Orthorhombic Ho3Co2Si7 from first principles

The starting structure is Materials Project mp-1212314.

Method
VASP relaxed the atoms and the lattice in PBE, with PBE PAW potentials (Si, Co, Ho_3), a 520 eV cutoff, Gaussian smearing of 0.1 eV and 7×7×7 k-points along the computed cell's own vectors. The spins are collinear and spin–orbit coupling is left out, so no moment has an orbital part. An atom's moment is the part within a sphere round it, so the atoms' moments needn't add up to the cell's.

Computing times, on virtual CPUs of a shared Intel Xeon server
Method | k-points | Work | Runs | Total CPU time
PBE (VASP) | 7×7×7 | 1 cell of 12 atoms, relaxed | 7 | 3.8 h
A total includes any relaxation, mostly from another method's geometry, and further runs for band edges, spin states, other properties or references, whose cells and meshes can differ.

A machine-learned potential finds that the relaxed structure, once disturbed, distorts and gains about 15 meV per atom or more. The relaxed crystal lies within 0.1 Å of the higher symmetry Cmmm. In a test of crystals so near a higher symmetry, about one in twenty had stopped over 1 meV per atom short of its minimum. The 4f electrons of Ho are frozen in the core, as in Ho³⁺, so no computed moment includes theirs. By Hund's rules the free ion has 10 μB, from spin and orbit together, and a crystal's field can lower that. The PBE formation energy is against the pure elements, each relaxed by the same method, and has no fitted corrections. In a test on known compounds, such values lay typically 0.05 eV per atom from measured enthalpies, and over 0.18 in one case of ten. It doesn't show whether the crystal is stable against other compounds.

Structure
The crystal is orthorhombic, Amm2 (No. 38), with a = 4.048 Å, b = 3.983 Å, c = 24.460 Å. These and the sites are of the conventional cell, and the computed one has 12 atoms.

Element | Site | Position | Spin moment in PBE, without the 4f electrons of Ho (μB)
Si | 2a | 0, 0, 0.6283 | 0.00
Si | 2a | 0, 0, 0.4380 | 0.00
Si | 2b | 1/2, 0, 0.1282 | 0.00
Si | 2a | 0, 0, 0.9959 | 0.00
Si | 2a | 0, 0, 0.8056 | 0.00
Si | 2b | 1/2, 0, 0.7164 | 0.00
Si | 2b | 1/2, 0, 0.3058 | 0.00
Co | 2a | 0, 0, 0.3457 | 0.00
Co | 2a | 0, 0, 0.0882 | 0.00
Ho | 2b | 1/2, 0, 0.9013 | 0.00
Ho | 2b | 1/2, 0, 0.5327 | 0.00
Ho | 2a | 0, 0, 0.2170 | 0.00

Results
Net spin moment of the 12-atom cell, without the 4f electrons of Ho: PBE gives 0.00 μB
Formation energy: PBE gives −0.670 eV/atom
Volume: PBE gives 16.43 Å³ per atom

In PBE the state given has no atom with a moment of 0.1 μB or more, and no gap or one of under 0.1 eV. Its spins started with sizes of 2.5 μB on Co. The crystal was first relaxed from a start with parallel spins, and two other patterns of signs were then tried at that geometry. Both ended with much the same moments as the first. An order that wasn't tried may lie lower. The relaxation kept the symmetry of the atoms and their starting spins. Any distortions of under 0.02 Å were then averaged out.